Relaxed structures: InGa4As5

In InGa4As5, every As atom was replaced by N, P or Sb. Each began in the structure of InGa4As5, and the atoms and the lattice relaxed within its symmetry.

InGa4As5 (I-4m2), relaxed in revPBE+D3(BJ) (CP2K):
{"group": "I-4m2", "cell": {"a": 4.055, "c": 28.794}, "sites": [["As", "2d", 0, 0.5, 0.75], ["As", "4f", 0, 0.5, 0.1532], ["As", "4f", 0, 0.5, 0.5567], ["Ga", "4e", 0, 0, 0.2013], ["Ga", "4e", 0, 0, 0.3951], ["In", "2a", 0, 0, 0]]}

InGa4N5 (I-4m2), relaxed in r2SCAN (VASP):
{"group": "I-4m2", "cell": {"a": 3.25, "c": 23.132}, "sites": [["Ga", "4e", 0, 0, 0.2024], ["Ga", "4e", 0, 0, 0.393], ["In", "2a", 0, 0, 0], ["N", "2d", 0, 0.5, 0.75], ["N", "4f", 0, 0.5, 0.1548], ["N", "4f", 0, 0.5, 0.5598]]}

InGa4Sb5 (I-4m2), relaxed in revPBE+D3(BJ) (CP2K):
{"group": "I-4m2", "cell": {"a": 4.382, "c": 30.948}, "sites": [["Ga", "4e", 0, 0, 0.2019], ["Ga", "4e", 0, 0, 0.3955], ["In", "2a", 0, 0, 0], ["Sb", "2d", 0, 0.5, 0.75], ["Sb", "4f", 0, 0.5, 0.1532], ["Sb", "4f", 0, 0.5, 0.5559]]}

InGa4P5 (I-4m2), held on the lattice of InGa4As5, relaxed in PBEsol (VASP):
{"group": "I-4m2", "cell": {"a": 4.061, "c": 28.805}, "sites": [["Ga", "4e", 0, 0, 0.2015], ["Ga", "4e", 0, 0, 0.3955], ["In", "2a", 0, 0, 0], ["P", "2d", 0, 0.5, 0.75], ["P", "4f", 0, 0.5, 0.153], ["P", "4f", 0, 0.5, 0.5564]]}

InGa4P5 (I-4m2), held on the lattice of InGa4As5, relaxed in revPBE+D3(BJ) (CP2K):
{"group": "I-4m2", "cell": {"a": 4.055, "c": 28.795}, "sites": [["Ga", "4e", 0, 0, 0.2013], ["Ga", "4e", 0, 0, 0.395], ["In", "2a", 0, 0, 0], ["P", "2d", 0, 0.5, 0.75], ["P", "4f", 0, 0.5, 0.1532], ["P", "4f", 0, 0.5, 0.5568]]}
